Relaxed structures from a DFT study of interstitial Cu in Si2ON2 (Cmc21)

They can include metastable forms and reference structures, such as a clean host or a free molecule. Learned potentials proposed many of the starting structures, and made any amorphous part.

A periodic cell (CuN64O32Si64, charge +1), relaxed in r2SCAN:
161
Lattice="-8.8846 0 9.712 8.8846 0 9.712 -8.8846 11.0019 0" pbc="T T T"
N -6.395 7.576 0.757
Si -2.886 1.915 2.438
Si -6.023 7.426 2.428
Si -7.318 10.177 2.433
Si -1.575 4.67 2.464
O -4.452 7.093 2.676
O -8.885 9.854 2.686
N -1.942 0.687 3.183
N 1.943 0.687 3.183
N -2.519 3.436 3.18
N -6.946 6.187 3.188
N -6.386 8.941 3.179
Si -1.572 0.832 4.861
Si 1.572 0.832 4.861
Si -6.022 3.576 4.853
Si -2.883 3.58 4.865
Si -7.316 6.335 4.858
Si -1.575 6.33 4.86
Si -11.754 9.083 4.855
Si -6.015 9.083 4.855
O 0 1.16 5.1
O -4.453 3.909 5.109
O -8.884 6.66 5.118
O -4.443 9.406 5.101
N -6.388 2.066 5.606
N -2.505 2.071 5.613
N 2.505 2.071 5.613
N -6.963 4.813 5.613
N -1.946 4.818 5.609
N -6.383 7.57 5.611
N -2.502 7.57 5.609
N -10.827 10.322 5.61
N -6.942 10.322 5.61
Si -6.009 1.913 7.271
Si -2.869 1.922 7.289
Si 2.869 1.922 7.289
Si -7.3 4.673 7.281
Si -1.572 4.673 7.286
Si 1.572 4.673 7.286
Si -11.76 7.427 7.28
Si -6.009 7.427 7.28
Si -2.87 7.42 7.284
Si -10.456 10.174 7.285
Si -7.314 10.174 7.285
Si -1.571 10.17 7.277
O -4.443 1.594 7.533
O 4.443 1.593 7.533
O 0 4.344 7.525
O -4.442 7.092 7.531
O -8.885 9.844 7.53
O -8.885 4.315 7.606
N -6.944 0.683 8.035
N -1.941 0.682 8.039
N 1.941 0.681 8.039
N -6.382 3.427 8.038
N -2.51 3.437 8.041
N 2.51 3.437 8.042
N -10.825 6.18 8.042
N -6.944 6.18 8.042
N -1.942 6.184 8.039
N 1.942 6.184 8.039
N -11.386 8.93 8.04
N -6.383 8.93 8.04
N -2.498 8.934 8.035
Si -7.304 0.838 9.704
Si -1.574 0.826 9.713
Si 1.575 0.826 9.713
Si 7.304 0.837 9.703
Si -5.996 3.564 9.706
Si -2.87 3.587 9.717
Si 2.87 3.587 9.717
Si 5.996 3.563 9.705
Si -1.57 6.33 9.712
Si 1.57 6.33 9.712
Si -10.45 6.352 9.708
Si -7.319 6.352 9.708
Si -14.915 9.081 9.71
Si -11.773 9.081 9.71
Si -5.997 9.081 9.71
Si -2.854 9.081 9.71
Cu -8.885 3.658 9.835
O -8.885 1.321 9.924
O 0 1.142 9.964
O -4.45 3.942 9.976
O 4.45 3.943 9.976
O -8.885 6.703 9.96
O 0 6.655 9.957
O -13.344 9.412 9.963
O -4.426 9.412 9.963
N -10.709 4.759 10.438
N -7.06 4.759 10.439
N -6.365 2.062 10.469
N -2.508 2.07 10.464
N 2.508 2.07 10.464
N 6.365 2.062 10.469
N -1.944 4.823 10.471
N 1.943 4.823 10.471
N -11.414 7.55 10.462
N -6.356 7.55 10.463
N -2.49 7.575 10.469
N -15.869 10.326 10.456
N -10.836 10.313 10.466
N -6.934 10.313 10.466
N -1.901 10.326 10.456
Si -2.861 1.921 12.141
Si 2.861 1.922 12.141
Si -1.57 4.677 12.143
Si 1.57 4.677 12.143
Si -11.769 7.425 12.143
Si -6 7.426 12.144
Si -2.862 7.426 12.14
Si -10.456 10.169 12.137
Si -7.314 10.169 12.138
Si -1.567 10.178 12.144
Si -5.999 1.915 12.15
Si -7.31 4.669 12.177
O -4.433 1.59 12.392
O 4.433 1.59 12.392
O -8.885 4.34 12.447
O 0 4.348 12.388
O -4.433 7.094 12.388
O -8.885 9.836 12.379
N -1.934 0.68 12.89
N 1.933 0.679 12.89
N -6.365 3.436 12.892
N -2.496 3.433 12.894
N 2.497 3.434 12.894
N -10.833 6.183 12.889
N -6.935 6.183 12.889
N -1.938 6.187 12.9
N -11.388 8.929 12.891
N -6.382 8.93 12.892
N -2.499 8.941 12.891
Si -1.569 0.825 14.563
Si 1.568 0.824 14.563
Si -6.002 3.58 14.578
Si -2.862 3.576 14.565
Si -7.309 6.33 14.573
Si -1.568 6.335 14.57
Si -11.757 9.08 14.566
Si -6.012 9.08 14.566
O 0 1.153 14.819
O -4.431 3.909 14.821
O -8.884 6.651 14.8
O -4.441 9.406 14.813
N -2.497 2.066 15.318
N -6.938 4.817 15.322
N -1.922 4.813 15.325
N -6.383 7.57 15.321
N -2.501 7.57 15.323
N -10.828 10.319 15.319
N -6.942 10.319 15.32
Si -2.876 1.913 16.983
Si -1.585 4.673 16.993
Si -6.015 7.421 16.996
Si -7.314 10.17 16.989
O -4.442 7.092 17.244
O -8.885 9.854 17.246
N -1.941 0.683 17.748
N -2.503 3.426 17.749
N -6.387 8.935 17.747

A periodic cell (CuN32O16Si32, charge +1), relaxed in r2SCAN:
81
Lattice="8.8846 -5.5009 0 -8.8846 -5.5009 0 0 -5.5009 -9.712" pbc="T T T"
O -0.005 -15.362 -9.457
O 4.445 -12.629 -9.458
O 0.01 -9.878 -9.451
O -4.448 -12.58 -9.432
N -2.498 -14.444 -8.954
N 2.491 -14.448 -8.952
N 1.958 -11.7 -8.953
N 6.931 -11.688 -8.951
N 2.5 -8.952 -8.954
N -2.478 -8.935 -8.95
N -6.929 -11.69 -8.947
N -1.979 -11.679 -8.943
Cu -4.412 -11.129 -8.133
Si -1.549 -11.84 -7.272
Si 1.586 -11.837 -7.283
Si -6.059 -9.075 -7.276
Si -2.815 -9.065 -7.276
Si 2.868 -9.094 -7.276
Si 6.013 -9.085 -7.276
Si -1.584 -6.323 -7.28
Si 1.552 -6.345 -7.271
O -4.436 -9.498 -7.093
O 0.015 -12.192 -7.048
O 4.442 -9.413 -7.041
O -0.015 -6.678 -7.038
N -2.515 -13.059 -6.532
N 2.527 -13.072 -6.521
N -6.952 -10.33 -6.522
N -1.918 -10.319 -6.523
N 1.937 -10.328 -6.523
N 6.948 -10.314 -6.525
N -2.525 -7.56 -6.522
N 2.509 -7.571 -6.53
Si -1.558 -10.176 -4.84
Si 1.577 -10.181 -4.846
Si -6.009 -7.433 -4.838
Si -2.872 -7.424 -4.839
Si 2.873 -7.432 -4.847
Si 6.012 -7.424 -4.846
Si -1.573 -4.673 -4.849
Si 1.565 -4.684 -4.841
O 0.009 -9.847 -4.586
O -4.441 -7.107 -4.585
O 4.442 -7.084 -4.607
O -0.002 -4.347 -4.597
N -1.934 -11.69 -4.1
N 1.941 -11.697 -4.1
N -6.38 -8.95 -4.1
N -2.499 -8.941 -4.1
N 2.515 -8.947 -4.1
N 6.381 -8.937 -4.1
N -1.94 -6.186 -4.099
N 1.934 -6.199 -4.1
Si -2.872 -9.096 -2.429
Si 2.877 -9.094 -2.426
Si -7.316 -6.34 -2.431
Si -1.567 -6.333 -2.43
Si 1.57 -6.348 -2.426
Si 7.317 -6.341 -2.425
Si -2.871 -3.586 -2.427
Si 2.872 -3.602 -2.428
O 0.002 -12.169 -2.169
O -4.442 -9.413 -2.167
O 4.446 -9.421 -2.162
O -0.002 -6.67 -2.168
N -1.943 -10.33 -1.673
N 1.948 -10.336 -1.67
N -6.388 -7.586 -1.675
N -2.5 -7.577 -1.677
N 2.497 -7.587 -1.671
N 6.389 -7.579 -1.672
N -1.942 -4.827 -1.669
N 1.946 -4.838 -1.672
Si -2.837 -7.454 -0.015
Si 2.874 -7.436 -0.004
Si -7.325 -4.678 -0.008
Si -1.558 -4.673 -0.007
Si 1.58 -4.699 -0.001
Si 7.309 -4.688 -0.002
Si 2.825 -1.958 -0.011
Si -2.868 -1.926 -0.004

A periodic cell (CuN64O32Si64, charge -1), relaxed in r2SCAN:
161
Lattice="-8.8846 0 9.712 8.8846 0 9.712 -8.8846 11.0019 0" pbc="T T T"
N -6.386 7.567 0.754
Si -2.859 1.945 2.441
Si -6.01 7.418 2.427
Si -7.311 10.168 2.426
O -4.443 7.1 2.663
O -8.886 9.847 2.66
N -1.945 0.677 3.179
N 1.948 0.672 3.179
N -2.5 3.435 3.198
N -6.941 6.181 3.186
N -6.389 8.928 3.181
Si -1.527 6.316 4.819
Si -1.575 0.836 4.854
Si 1.575 0.831 4.853
Si -6.014 3.575 4.86
Si -2.864 3.592 4.857
Si -7.311 6.326 4.86
Si -11.761 9.081 4.855
Si -6.011 9.077 4.854
O 0.001 1.143 5.098
O -4.446 3.893 5.117
O -8.884 6.653 5.102
O -4.44 9.403 5.095
N -6.39 2.064 5.613
N -2.495 2.072 5.617
N 2.498 2.067 5.614
N -6.945 4.814 5.614
N -1.964 4.836 5.627
N -6.385 7.568 5.61
N -2.503 7.554 5.592
N -10.834 10.324 5.606
N -6.939 10.318 5.606
Si -6.009 1.93 7.285
Si -2.865 1.929 7.286
Si 2.865 1.926 7.284
Si -7.313 4.677 7.293
Si -1.573 4.683 7.28
Si 1.572 4.679 7.279
Si -11.755 7.425 7.285
Si -6.015 7.421 7.286
Si -2.866 7.414 7.262
Si -10.46 10.176 7.279
Si -7.311 10.173 7.279
Si -1.576 10.168 7.272
O -4.439 1.6 7.531
O 4.44 1.6 7.532
O -8.887 4.343 7.532
O -0.001 4.357 7.537
O -4.441 7.1 7.525
O -8.886 9.848 7.52
N -6.933 0.675 8.029
N -1.942 0.683 8.037
N 1.942 0.68 8.037
N -6.385 3.434 8.045
N -2.491 3.434 8.042
N 2.49 3.431 8.041
N -10.821 6.194 8.04
N -6.948 6.189 8.039
N -1.945 6.187 8.046
N 1.947 6.182 8.045
N -11.389 8.94 8.035
N -6.383 8.936 8.033
N -2.496 8.927 8.029
Si -7.279 0.814 9.698
Si -1.573 0.829 9.711
Si 1.572 0.825 9.71
Si 7.285 0.817 9.697
Si -11.755 3.616 9.729
Si -6.014 3.611 9.729
Si -2.862 3.578 9.712
Si 2.86 3.573 9.711
Si -10.465 6.327 9.73
Si -7.305 6.322 9.73
Si -1.572 6.33 9.714
Si 1.573 6.326 9.713
Si -14.9 9.068 9.699
Si -11.758 9.082 9.711
Si -6.013 9.078 9.71
Si -2.87 9.072 9.701
O -8.881 1.183 9.942
O -13.334 9.415 9.945
O -4.437 9.415 9.946
O 0 1.151 9.955
O -4.431 3.893 9.955
O 4.43 3.885 9.957
O -8.885 6.648 9.96
O 0.001 6.656 9.962
N -6.385 2.069 10.461
N -2.492 2.07 10.47
N 2.49 2.066 10.469
N 6.403 2.079 10.465
N -6.902 4.85 10.488
N -1.939 4.819 10.471
N 1.939 4.815 10.47
N -10.875 4.858 10.491
N -11.387 7.584 10.46
N -6.381 7.578 10.459
N -2.496 7.572 10.467
N -15.834 10.31 10.458
N -10.833 10.325 10.464
N -6.94 10.32 10.463
N -1.938 10.317 10.458
Cu -8.911 3.037 11.003
Si -2.875 1.923 12.14
Si 2.875 1.919 12.139
Si -1.573 4.674 12.145
Si 1.573 4.671 12.144
Si -11.74 7.387 12.138
Si -6.032 7.38 12.137
Si -2.876 7.421 12.139
Si -10.463 10.166 12.138
Si -7.308 10.162 12.138
Si -1.576 10.172 12.139
Si -6.024 1.94 12.151
Si -10.222 4.564 12.196
Si -7.56 4.55 12.188
O -4.447 1.597 12.375
O 4.449 1.595 12.366
O 0 4.347 12.393
O -4.442 7.099 12.375
O -8.886 9.855 12.377
N -1.949 0.68 12.893
N 1.951 0.675 12.892
N -6.394 3.427 12.908
N -2.499 3.432 12.898
N 2.5 3.428 12.897
N -10.814 6.165 12.869
N -6.958 6.157 12.864
N -1.942 6.186 12.898
N -11.386 8.925 12.885
N -6.386 8.919 12.883
N -2.499 8.932 12.893
O -8.888 4.679 13.254
Si -7.359 6.31 14.526
Si -1.575 0.824 14.565
Si 1.575 0.819 14.564
Si -6.023 3.588 14.565
Si -2.873 3.58 14.571
Si -1.574 6.33 14.572
Si -11.752 9.06 14.557
Si -6.02 9.055 14.555
O 0.001 1.145 14.809
O -4.442 3.894 14.823
O -4.448 9.403 14.807
O -8.884 6.762 14.913
N -2.493 2.07 15.326
N -6.925 4.83 15.337
N -1.943 4.82 15.328
N -6.381 7.548 15.301
N -2.498 7.573 15.322
N -10.831 10.314 15.314
N -6.942 10.309 15.313
Si -2.875 1.934 16.997
Si -1.575 4.682 17.005
Si -6.02 7.41 16.972
Si -7.31 10.164 16.983
O -4.443 7.1 17.236
O -8.886 9.863 17.241
N -1.949 0.68 17.742
N -6.391 8.923 17.739
N -2.503 3.439 17.758

A periodic cell (CuN32O16Si32, charge -1), relaxed in r2SCAN:
81
Lattice="8.8846 -5.5009 0 -8.8846 -5.5009 0 0 -5.5009 -9.712" pbc="T T T"
Si -1.384 -15.6 -9.655
Si 1.39 -15.599 -9.658
Si -2.899 -12.939 -9.706
Si 2.901 -12.937 -9.706
Si -1.577 -10.19 -9.7
Si 1.578 -10.188 -9.701
O -4.472 -12.591 -9.47
O 4.475 -12.585 -9.477
O 0 -9.883 -9.445
N -7.013 -11.699 -8.972
N 7.017 -11.702 -8.972
N -2.495 -8.942 -8.951
N 2.495 -8.94 -8.95
N -2.524 -14.433 -8.948
N 2.529 -14.432 -8.949
N -1.967 -11.694 -8.945
N 1.97 -11.692 -8.946
Cu 0.001 -15.225 -7.684
Si -1.58 -11.836 -7.279
Si 1.583 -11.836 -7.279
Si -6.002 -9.084 -7.286
Si -2.864 -9.081 -7.279
Si 2.866 -9.079 -7.279
Si 6.004 -9.085 -7.286
Si -1.532 -6.346 -7.3
Si 1.533 -6.344 -7.301
O 0.002 -12.169 -7.048
O -4.436 -9.418 -7.015
O 4.437 -9.417 -7.016
O 0.001 -6.789 -6.894
N -2.486 -13.085 -6.512
N 2.491 -13.083 -6.513
N -6.94 -10.327 -6.505
N -1.943 -10.328 -6.516
N 1.945 -10.327 -6.517
N 6.941 -10.33 -6.505
N -2.51 -7.568 -6.527
N 2.513 -7.565 -6.528
Si -1.574 -10.186 -4.836
Si 1.577 -10.184 -4.837
Si -6.029 -7.436 -4.837
Si -2.876 -7.448 -4.848
Si 2.878 -7.447 -4.849
Si 6.032 -7.437 -4.837
Si -1.583 -4.706 -4.827
Si 1.585 -4.704 -4.827
O 0.002 -9.858 -4.611
O -4.451 -7.128 -4.605
O 4.454 -7.127 -4.606
O 0.001 -4.399 -4.612
N -1.943 -11.694 -4.085
N 1.947 -11.692 -4.086
N -2.502 -8.952 -4.081
N -6.416 -8.943 -4.089
N 2.505 -8.95 -4.082
N 6.418 -8.945 -4.089
N -1.962 -6.206 -4.081
N 1.965 -6.205 -4.082
Si -2.892 -9.123 -2.392
Si 2.895 -9.12 -2.393
Si -1.577 -6.368 -2.41
Si 1.578 -6.367 -2.411
Si -7.293 -6.299 -2.391
Si 7.297 -6.3 -2.39
Si -2.829 -3.589 -2.415
Si 2.831 -3.588 -2.415
O 0.002 -12.071 -2.186
O -4.485 -9.377 -2.207
O 4.487 -9.375 -2.206
O 0.001 -6.676 -2.201
N -6.444 -7.607 -1.66
N -2.513 -7.592 -1.661
N 2.514 -7.591 -1.661
N 6.449 -7.609 -1.661
N -1.932 -4.85 -1.662
N 1.933 -4.849 -1.663
N -2.113 -10.394 -1.601
N 2.116 -10.393 -1.602
O 0.002 -9.519 -0.686
Si -2.831 -1.911 -0.004
Si 2.834 -1.91 -0.004

A periodic cell (CuN32O16Si32, charge -3), relaxed in r2SCAN:
81
Lattice="8.8846 -5.5009 0 -8.8846 -5.5009 0 0 -5.5009 -9.712" pbc="T T T"
Si -2.851 -12.865 -9.672
Si 2.831 -12.858 -9.669
Si 7.28 -10.153 -9.687
Si -7.3 -10.144 -9.682
Si -1.553 -10.142 -9.695
Si 1.544 -10.133 -9.686
Si -2.893 -7.409 -9.686
Si 2.876 -7.399 -9.68
O -0.011 -15.442 -9.506
O 4.424 -12.577 -9.457
O -4.439 -12.567 -9.449
O -0.007 -9.682 -9.349
N -2.485 -14.394 -8.929
N 2.463 -14.387 -8.923
N 6.893 -11.654 -8.924
N -6.908 -11.644 -8.917
N -1.983 -11.601 -8.895
N 1.989 -11.584 -8.885
N -2.528 -8.907 -8.935
N 2.509 -8.894 -8.926
O 0.001 -13.001 -8.041
Si -1.185 -11.891 -7.279
Si 1.173 -11.889 -7.283
Si -1.597 -6.313 -7.253
Si -2.89 -9.082 -7.249
Si 2.869 -9.077 -7.24
Si -6.1 -9.005 -7.236
Si 6.077 -9.01 -7.241
Si 1.577 -6.308 -7.248
O -0.01 -6.626 -7.073
O -4.502 -9.266 -7.01
O 4.482 -9.267 -7.011
N -2.305 -13.05 -6.489
N 2.287 -13.044 -6.483
N -6.946 -10.307 -6.487
N -1.985 -10.316 -6.505
N 1.961 -10.31 -6.499
N 6.924 -10.312 -6.493
N -2.499 -7.551 -6.491
N 2.478 -7.546 -6.484
Si -1.584 -10.12 -4.864
Si 1.567 -10.114 -4.859
Si -6.12 -7.378 -4.861
Si 6.098 -7.38 -4.866
Si -2.921 -7.37 -4.815
Si 2.899 -7.362 -4.807
Si -1.61 -4.697 -4.8
Si 1.586 -4.694 -4.793
O -4.527 -7.128 -4.687
O 4.508 -7.119 -4.69
O -0.01 -9.791 -4.594
O -0.013 -4.447 -4.591
N -1.938 -11.622 -4.061
N 1.925 -11.615 -4.056
N -6.483 -8.863 -4.064
N -2.527 -8.893 -4.075
N 2.508 -8.887 -4.068
N 6.453 -8.869 -4.072
N -2.156 -6.093 -4.003
N 2.131 -6.088 -3.994
O -0.013 -6.952 -3.144
Si -2.912 -9.032 -2.408
Si 2.892 -9.028 -2.401
Si -7.31 -6.276 -2.394
Si 7.295 -6.28 -2.397
Si -2.827 -3.565 -2.417
Si 2.805 -3.562 -2.412
Si -1.373 -6.39 -2.336
Si 1.338 -6.389 -2.313
O -4.492 -9.375 -2.19
O 4.473 -9.374 -2.18
O -0.007 -12.076 -2.133
N -1.872 -4.779 -1.671
N 1.853 -4.77 -1.662
N -2.003 -10.288 -1.64
N 1.982 -10.284 -1.634
N -6.404 -7.532 -1.64
N -2.53 -7.546 -1.643
N 2.511 -7.543 -1.639
N 6.393 -7.54 -1.645
Cu -0.028 -6.87 -0.323

A periodic cell (CuN32O16Si32, charge -2, atomic moments summing to 0.4 μB), relaxed in r2SCAN:
81
Lattice="8.8846 -5.5009 0 -8.8846 -5.5009 0 0 -5.5009 -9.712" pbc="T T T"
O -0.001 -9.824 -9.562
O -0.001 -15.542 -9.475
O -4.439 -12.636 -9.515
O 4.438 -12.634 -9.514
N -2.531 -14.464 -8.984
N 2.528 -14.463 -8.984
N -6.899 -11.702 -8.963
N -1.996 -11.659 -8.974
N 1.995 -11.659 -8.974
N 6.896 -11.699 -8.964
N -2.494 -8.943 -8.971
N 2.492 -8.945 -8.969
Cu 0.006 -12.844 -8.813
Si -6.027 -9.056 -7.295
Si -2.847 -9.133 -7.293
Si 2.842 -9.136 -7.29
Si 6.02 -9.054 -7.296
Si -1.587 -6.344 -7.304
Si 1.582 -6.345 -7.303
Si -1.213 -11.912 -7.184
Si 1.212 -11.909 -7.187
O -0.002 -6.65 -7.086
O -4.445 -9.381 -7.041
O 4.438 -9.383 -7.043
N -1.889 -10.333 -6.554
N 6.922 -10.336 -6.551
N -2.486 -7.595 -6.55
N -2.44 -13.076 -6.545
N 2.429 -13.076 -6.543
N -6.926 -10.338 -6.549
N 1.89 -10.341 -6.549
N 2.477 -7.599 -6.548
O -0.008 -11.994 -5.923
Si -1.518 -10.208 -4.888
Si 1.527 -10.203 -4.881
Si -2.873 -7.458 -4.886
Si 2.87 -7.457 -4.885
Si -6.04 -7.424 -4.895
Si 6.037 -7.422 -4.896
Si -1.583 -4.686 -4.884
Si 1.578 -4.687 -4.882
O -4.45 -7.149 -4.66
O 4.446 -7.142 -4.664
O -0.002 -4.405 -4.634
O 0.004 -9.764 -4.477
N -2.013 -11.664 -4.08
N 2.011 -11.666 -4.08
N -2.486 -8.953 -4.129
N 2.493 -8.953 -4.123
N -6.412 -8.934 -4.117
N 6.407 -8.934 -4.119
N -1.976 -6.191 -4.127
N 1.972 -6.193 -4.125
Si -2.864 -9.088 -2.462
Si 2.865 -9.088 -2.456
Si -1.587 -6.335 -2.457
Si 1.582 -6.337 -2.456
Si -2.862 -3.581 -2.453
Si 2.861 -3.584 -2.452
Si -7.302 -6.33 -2.443
Si 7.3 -6.328 -2.445
O -0.003 -6.642 -2.26
O -0.001 -12.146 -2.228
O -4.445 -9.402 -2.226
O 4.446 -9.4 -2.217
N -1.958 -10.327 -1.679
N 1.958 -10.329 -1.676
N -6.405 -7.587 -1.681
N -2.5 -7.579 -1.701
N 2.494 -7.581 -1.698
N 6.402 -7.584 -1.681
N -1.951 -4.826 -1.705
N 1.951 -4.829 -1.703
Si -2.848 -7.418 -0.007
Si 2.847 -7.418 -0.006
Si -7.292 -4.699 -0.006
Si -1.583 -4.695 -0.013
Si 1.581 -4.694 -0.013
Si 7.29 -4.697 -0.008
Si 2.877 -1.951 -0.012
Si -2.879 -1.949 -0.011

A periodic cell (CuN64O32Si64, charge +2, atomic moments summing to 0.9 μB), relaxed in r2SCAN:
161
Lattice="-8.8846 0 9.712 8.8846 0 9.712 -8.8846 11.0019 0" pbc="T T T"
N -2.352 2.158 0.768
N -6.39 7.568 0.761
Si -6.021 7.422 2.435
Si -10.456 10.188 2.447
Si -7.315 10.174 2.441
Si -2.848 1.947 2.46
Si -1.598 4.709 2.495
O -4.446 7.097 2.68
O -8.889 9.859 2.675
N -1.919 0.713 3.187
N 1.938 0.688 3.185
N -2.527 3.465 3.199
N -6.942 6.18 3.191
N -6.386 8.936 3.185
Si -1.563 0.846 4.876
Si 1.576 0.828 4.867
Si -6.027 3.579 4.857
Si -2.889 3.6 4.891
Si -7.317 6.334 4.861
Si -1.573 6.355 4.878
Si -11.761 9.098 4.863
Si -6.016 9.081 4.862
O 0.007 1.174 5.112
O -4.459 3.922 5.119
O -8.882 6.676 5.117
O -4.447 9.416 5.109
N -6.376 2.063 5.606
N -2.502 2.085 5.617
N 2.513 2.067 5.614
N -6.975 4.808 5.613
N -1.949 4.841 5.617
N -6.377 7.565 5.614
N -2.501 7.59 5.62
N -10.828 10.337 5.614
N -6.95 10.317 5.615
Si -6.003 1.915 7.272
Si -2.868 1.934 7.296
Si 2.865 1.92 7.292
Si -7.316 4.667 7.285
Si -1.575 4.685 7.295
Si 1.565 4.675 7.284
Si -11.767 7.443 7.279
Si -6.009 7.425 7.285
Si -2.872 7.435 7.293
Si -10.458 10.182 7.29
Si -7.318 10.169 7.289
Si -1.573 10.175 7.273
O -4.439 1.6 7.541
O -0.005 4.346 7.531
O -4.44 7.101 7.543
O -8.89 9.845 7.537
O 4.443 1.605 7.552
O -8.894 4.326 7.621
N -6.931 0.675 8.034
N -1.94 0.693 8.041
N 1.939 0.679 8.041
N -6.395 3.419 8.039
N 2.501 3.437 8.041
N -2.514 3.451 8.046
N -10.827 6.197 8.038
N -6.94 6.173 8.038
N -1.938 6.2 8.043
N 1.938 6.182 8.04
N -11.395 8.944 8.045
N -6.386 8.928 8.044
N -2.503 8.952 8.045
Si -7.249 0.819 9.7
Si -1.58 0.837 9.717
Si 1.56 0.817 9.713
Si 7.325 0.812 9.68
Si -5.999 3.569 9.699
Si -2.875 3.6 9.721
Si 2.834 3.579 9.716
Si -7.314 6.338 9.7
Si -1.57 6.345 9.717
Si 1.566 6.333 9.712
Si -10.436 6.388 9.69
Si -14.913 9.07 9.713
Si -11.775 9.093 9.714
Si -6.007 9.074 9.714
Si -2.871 9.088 9.715
O -8.857 1.323 9.933
O -0.007 1.149 9.971
O 4.427 3.907 10.003
O -4.456 3.954 9.977
O -8.877 6.692 9.963
O 0 6.667 9.963
O -13.346 9.414 9.97
O -4.438 9.422 9.971
Cu -9.214 3.316 10.198
N -7.081 4.742 10.434
N -10.71 4.774 10.44
N -6.368 2.068 10.475
N -2.514 2.082 10.464
N 2.487 2.066 10.461
N -1.946 4.838 10.472
N 1.933 4.823 10.471
N -6.36 7.54 10.465
N -11.402 7.561 10.47
N -2.491 7.592 10.474
N -15.861 10.318 10.464
N -10.84 10.324 10.469
N -6.945 10.307 10.466
N -1.926 10.352 10.468
Si -2.863 1.936 12.142
Si 2.87 1.922 12.128
Si -1.568 4.688 12.143
Si 1.569 4.673 12.147
Si -6.006 7.424 12.146
Si -2.868 7.438 12.147
Si -10.456 10.188 12.14
Si -7.312 10.17 12.14
Si -5.998 1.917 12.159
Si -7.302 4.668 12.168
Si -11.77 7.453 12.15
O 4.467 1.602 12.287
O -4.433 1.599 12.399
O -8.901 4.301 12.361
O 0 4.349 12.393
O -4.437 7.097 12.396
O -8.885 9.856 12.389
N -1.933 0.698 12.892
N 1.966 0.676 12.895
N -6.379 3.432 12.901
N -2.501 3.449 12.893
N 2.508 3.429 12.892
N -10.827 6.213 12.902
N -6.949 6.177 12.886
N -1.933 6.202 12.896
N -6.388 8.927 12.894
N -11.392 8.953 12.897
N -2.511 8.959 12.897
Si -1.562 0.843 14.563
Si 1.576 0.826 14.565
Si -6.004 3.582 14.584
Si -2.865 3.596 14.563
Si -7.309 6.332 14.573
Si -1.565 6.352 14.566
Si -11.762 9.098 14.572
Si -6.015 9.078 14.568
O 0.008 1.164 14.815
O -4.435 3.92 14.824
O -8.881 6.661 14.805
O -4.448 9.418 14.818
N -2.494 2.084 15.32
N -6.947 4.818 15.321
N -1.926 4.832 15.321
N -6.378 7.565 15.322
N -2.502 7.584 15.323
N -10.829 10.338 15.321
N -6.95 10.315 15.32
Si -2.882 1.93 16.977
Si -1.571 4.695 16.984
Si -6.016 7.418 16.998
Si -7.313 10.164 16.99
O -4.444 7.094 17.25
O -8.889 9.872 17.259
N -1.937 0.7 17.744
N -2.513 3.451 17.742
N -6.392 8.929 17.752
Si -2.925 3.615 19.385
